Relaxed structures: AlB5N6

In AlB5N6, every B atom was replaced by P, Ga or In. Each began in the structure of AlB5N6, and the atoms and the lattice relaxed within its symmetry.

AlGa5N6 (P-6m2), unstable to distortion according to a learned potential, relaxed in PBE+D3(BJ) (Quantum ESPRESSO) (doubtful):
{"group": "P-6m2", "cell": {"a": 3.207, "c": 17.625}, "sites": [["Al", "1a", 0, 0, 0], ["Ga", "1d", "1/3", "2/3", 0.5], ["Ga", "2g", 0, 0, 0.3304], ["Ga", "2h", "1/3", "2/3", 0.1613], ["N", "1c", "1/3", "2/3", 0], ["N", "1f", "2/3", "1/3", 0.5], ["N", "2h", "1/3", "2/3", 0.3304], ["N", "2i", "2/3", "1/3", 0.1626]]}

AlIn5N6 (P-6m2), unstable to distortion according to a learned potential, relaxed in PBE+D3(BJ) (Quantum ESPRESSO):
{"group": "P-6m2", "cell": {"a": 3.557, "c": 16.871}, "sites": [["Al", "1a", 0, 0, 0], ["In", "1d", "1/3", "2/3", 0.5], ["In", "2g", 0, 0, 0.331], ["In", "2h", "1/3", "2/3", 0.161], ["N", "1c", "1/3", "2/3", 0], ["N", "1f", "2/3", "1/3", 0.5], ["N", "2h", "1/3", "2/3", 0.3312], ["N", "2i", "2/3", "1/3", 0.1626]]}
